Relaxed structures: W3Ga

In W3Ga, a fraction x of the W atoms was replaced by Nb. Every composition used one cell of 8 atoms with 6 of these sites, and the atoms and the lattice relaxed.

NbW5Ga2 (P-4m2), relaxed in PBEsol (VASP):
{"group": "P-4m2", "cell": {"a": 4.987, "c": 4.949}, "sites": [["Ga", "2g", 0, 0.5, 0.2484], ["Nb", "1a", 0, 0, 0], ["W", "1d", 0, 0, 0.5], ["W", "4k", 0.2502, 0.5, 0.7477]]}

Nb3W3Ga2 (R32), relaxed in PBEsol (VASP):
{"group": "R32", "cell": {"a": 7.123, "c": 8.69}, "sites": [["Ga", "6c", 0, 0, 0.249], ["Nb", "9d", 0, 0.7464, 0], ["W", "9e", 0, 0.2476, 0.5]]}

Nb5WGa2 (P-4m2), relaxed in PBEsol (VASP):
{"group": "P-4m2", "cell": {"a": 5.06, "c": 5.141}, "sites": [["Ga", "2g", 0, 0.5, 0.2526], ["Nb", "1c", 0.5, 0.5, 0.5], ["Nb", "4j", 0, 0.256, 0.7566], ["W", "1b", 0.5, 0.5, 0]]}
